Relaxed structures: BaCoAuP

Films of BaCoAuP with (100) faces were cut to different thicknesses. Each has the bulk's composition, and bare surfaces. Indices refer to the conventional cell of the ordered crystal (P4/nmm). The in-plane lattice was held at the bulk's, and all atoms relaxed.

The (100) surface of BaCoAuP (P4/nmm), 3.8 Å film, spin-polarized, relaxed in PBEsol (Quantum ESPRESSO):
8
Lattice="3.8062 0 0 0 11.3869 0 0 0 14.9026" pbc="T T F"
P 0 0.404 6.051
Au 1.903 6.262 6.62
Co 1.903 0.015 6.71
Ba 0 8.633 6.893
Ba 1.903 2.754 8.01
Co 0 11.372 8.192
Au 0 5.125 8.283
P 1.903 10.982 8.852

The (100) surface of BaCoAuP (P4/nmm), 5.7 Å film, spin-polarized, relaxed in PBEsol (Quantum ESPRESSO):
12
Lattice="3.8062 0 0 0 11.3869 0 0 0 16.8052" pbc="T T F"
Ba 0 8.759 6.08
P 0 0.758 6.432
Au 1.903 6.321 6.667
Co 1.903 11.279 6.716
Ba 1.903 2.782 8.403
Au 0 5.45 8.403
P 1.903 10.014 8.403
Co 0 11.141 8.403
Au 1.903 6.321 10.138
Co 1.903 11.279 10.089
P 0 0.758 10.373
Ba 0 8.759 10.725

The (100) surface of BaCoAuP (P4/nmm), 7.6 Å film, spin-polarized, relaxed in PBEsol (Quantum ESPRESSO):
16
Lattice="3.8062 0 0 0 11.3869 0 0 0 18.7078" pbc="T T F"
Ba 0 8.75 6.234
P 0 0.639 6.418
Au 1.903 6.186 6.547
Co 1.903 11.181 6.828
Ba 1.903 2.899 7.881
Au 0 5.791 8.404
Co 0 11.219 8.493
P 1.903 10.085 8.642
P 0 1.302 10.066
Co 1.903 0.168 10.215
Au 1.903 5.596 10.303
Ba 0 8.488 10.826
Co 0 0.206 11.88
Au 0 5.201 12.161
P 1.903 10.748 12.29
Ba 1.903 2.637 12.473
